Relaxed structures: La3PdSn3Ge2

One point defect at a time was put into La3PdSn3Ge2: Pd-on-Ge antisite; Sn vacancy. The perfect cell has 27 atoms. Its lattice was held, and the atoms relaxed.

La3PdSn3Ge2 (P31m), relaxed in r2SCAN:
{"group": "P31m", "cell": {"a": 7.734, "c": 4.443}, "sites": [["Ge", "2b", "1/3", "2/3", 0.5], ["La", "3c", 0, 0.5985, 0], ["Pd", "1a", 0, 0, 0.0003], ["Sn", "3c", 0, 0.2398, 0.4999]]}

La3PdSn3Ge2 (P31m), relaxed in PBEsol:
{"group": "P31m", "cell": {"a": 7.629, "c": 4.391}, "sites": [["Ge", "2b", "1/3", "2/3", 0.5], ["La", "3c", 0, 0.4023, 0.0001], ["Pd", "1a", 0, 0, 0.9997], ["Sn", "3c", 0, 0.7586, 0.5]]}

La3PdSn3Ge2 (P31m), relaxed in r2SCAN+D3(BJ)-ATM:
{"group": "P31m", "cell": {"a": 7.694, "c": 4.427}, "sites": [["Ge", "2b", "1/3", "2/3", 0.5], ["La", "3c", 0, 0.4022, 0.0001], ["Pd", "1a", 0, 0, 0.9997], ["Sn", "3c", 0, 0.7598, 0.5]]}

A neutral Pd-on-Ge antisite in La3PdSn3Ge2 (P31m), 27-atom cell, relaxed in r2SCAN:
{"group": "R3", "cell": {"a": 13.395, "c": 13.33}, "sites": [["Ge", "3a", 0, 0, 0.1787], ["Ge", "3a", 0, 0, 0.8305], ["Ge", "9b", 0.0084, 0.3415, 0.5006], ["La", "9b", 0.1923, 0.4726, 0.3299], ["La", "9b", 0.1975, 0.0714, 0.0016], ["La", "9b", 0.1977, 0.457, 0.0021], ["Pd", "3a", 0, 0, 0.4936], ["Pd", "9b", 0.0403, 0.6852, 0.3322], ["Sn", "9b", 0.0777, 0.8224, 0.8383], ["Sn", "9b", 0.0785, 0.8298, 0.1648], ["Sn", "9b", 0.0798, 0.8356, 0.4961]]}

A neutral Pd-on-Ge antisite in La3PdSn3Ge2 (P31m), 27-atom cell, relaxed in PBEsol:
{"group": "R3", "cell": {"a": 13.214, "c": 13.174}, "sites": [["Ge", "3a", 0, 0, 0.498], ["Ge", "3a", 0, 0, 0.8409], ["Ge", "9b", 0.0011, 0.3283, 0.5006], ["La", "9b", 0.1941, 0.4709, 0.9972], ["La", "9b", 0.1981, 0.0693, 0.668], ["La", "9b", 0.1986, 0.4613, 0.6683], ["Pd", "3a", 0, 0, 0.1625], ["Pd", "9b", 0.0277, 0.6793, 0.9993], ["Sn", "9b", 0.078, 0.8234, 0.505], ["Sn", "9b", 0.08, 0.8361, 0.164], ["Sn", "9b", 0.0803, 0.8286, 0.8306]]}

A neutral Pd-on-Ge antisite in La3PdSn3Ge2 (P31m), 27-atom cell, relaxed in r2SCAN+D3(BJ)-ATM:
{"group": "R3", "cell": {"a": 13.327, "c": 13.282}, "sites": [["Ge", "3a", 0, 0, 0.4973], ["Ge", "3a", 0, 0, 0.8452], ["Ge", "9b", 0.0081, 0.3413, 0.1673], ["La", "9b", 0.1924, 0.4727, 0.9967], ["La", "9b", 0.1973, 0.0708, 0.6684], ["La", "9b", 0.1976, 0.4575, 0.6687], ["Pd", "3a", 0, 0, 0.1604], ["Pd", "9b", 0.039, 0.6844, 0.9988], ["Sn", "9b", 0.0777, 0.8225, 0.5052], ["Sn", "9b", 0.0789, 0.8299, 0.8312], ["Sn", "9b", 0.08, 0.8357, 0.1628]]}

A neutral Sn vacancy in La3PdSn3Ge2 (P31m), 27-atom cell, relaxed in r2SCAN:
26
Lattice="7.7335 0 4.4434 -3.8668 6.6974 4.4434 -3.8668 -6.6974 4.4434" pbc="T T T"
Sn 0.922 -1.673 2.222
Sn -1.834 0 2.173
Sn 0.922 1.673 2.222
La 3.311 0 4.31
La -1.615 -2.549 4.459
Pd 0.521 0 4.46
La -1.615 2.549 4.459
Ge -0.082 -4.373 6.649
Ge 3.807 -2.224 6.629
Sn 0.953 -1.686 6.645
Sn 0.953 1.686 6.645
Ge 3.807 2.224 6.629
Ge -0.082 4.373 6.649
Ge -4.122 -2.222 6.717
Sn -1.793 0 6.74
Ge -4.122 2.222 6.717
Pd 0.317 0 8.801
La 2.303 -3.994 8.897
La -1.612 -2.62 8.878
La -4.616 0 8.936
La 3.188 0 8.924
La -1.612 2.62 8.878
La 2.303 3.994 8.897
Pd -7.579 0 8.954
Sn 0.755 -1.531 11.122
Sn 0.755 1.531 11.122

A neutral Sn vacancy in La3PdSn3Ge2 (P31m), 27-atom cell, relaxed in PBEsol:
26
Lattice="7.6291 0 4.3913 -3.8145 6.607 4.3913 -3.8145 -6.607 4.3913" pbc="T T T"
Pd 0.127 0 0.073
Sn 0.926 -1.667 2.203
Sn -1.797 0 2.171
Sn 0.926 1.667 2.203
La 3.228 0 4.282
La -1.597 -2.565 4.406
Pd 0.352 0 4.387
La -1.597 2.565 4.406
Ge -0.054 -4.348 6.582
Ge -4.007 -2.175 6.631
Ge 3.779 -2.184 6.555
Sn 0.943 -1.665 6.555
Sn -1.778 0 6.627
Sn 0.943 1.665 6.555
Ge -4.007 2.175 6.631
Ge 3.779 2.184 6.555
Ge -0.054 4.348 6.582
Pd 0.259 0 8.695
La 2.269 -3.934 8.791
La -1.583 -2.581 8.778
La -4.543 0 8.841
La 3.136 0 8.806
La -1.583 2.581 8.778
La 2.269 3.934 8.791
Sn 0.752 -1.525 10.992
Sn 0.752 1.525 10.992

A neutral Sn vacancy in La3PdSn3Ge2 (P31m), 27-atom cell, relaxed in r2SCAN+D3(BJ)-ATM:
26
Lattice="7.6941 0 4.4272 -3.8471 6.6633 4.4272 -3.8471 -6.6633 4.4272" pbc="T T T"
Sn 0.92 -1.671 2.214
Sn -1.822 0 2.172
Sn 0.92 1.671 2.214
La 3.301 0 4.293
La -1.612 -2.543 4.443
Pd 0.507 0 4.439
La -1.612 2.543 4.443
Ge -0.075 -4.356 6.625
Ge 3.791 -2.21 6.605
Sn 0.949 -1.678 6.619
Sn 0.949 1.678 6.619
Ge 3.791 2.21 6.605
Ge -0.075 4.356 6.625
Ge -4.095 -2.21 6.693
Sn -1.787 0 6.711
Ge -4.095 2.21 6.693
La -1.605 -2.606 8.847
Pd 0.308 0 8.77
La -1.605 2.606 8.847
La 2.288 -3.97 8.863
Pd -7.553 0 8.922
La -4.587 0 8.906
La 3.175 0 8.891
La 2.288 3.97 8.863
Sn 0.749 -1.526 11.083
Sn 0.749 1.526 11.083
